Relaxed structures: AgGaO2

In AgGaO2, every Ag atom was replaced by Na, Cu or Au. Each began in the structure of AgGaO2, and the atoms and the lattice relaxed within its symmetry.

NaGaO2 (P63/mmc), unstable to distortion according to a learned potential, relaxed in PBE (VASP):
{"group": "P6_3/mmc", "cell": {"a": 3.068, "c": 12.579}, "sites": [["Ga", "2a", 0, 0, 0], ["Na", "2c", "1/3", "2/3", 0.25], ["O", "4f", "1/3", "2/3", 0.082]]}

AuGaO2 (P63/mmc), relaxed in PBE (VASP):
{"group": "P6_3/mmc", "cell": {"a": 3.053, "c": 12.438}, "sites": [["Au", "2c", "1/3", "2/3", 0.25], ["Ga", "2a", 0, 0, 0], ["O", "4f", "1/3", "2/3", 0.0806]]}

AuGaO2 (P63/mmc), held on the lattice of AgGaO2, relaxed in PBE (VASP):
{"group": "P6_3/mmc", "cell": {"a": 3.039, "c": 12.523}, "sites": [["Au", "2c", "1/3", "2/3", 0.25], ["Ga", "2a", 0, 0, 0], ["O", "4f", "1/3", "2/3", 0.0809]]}
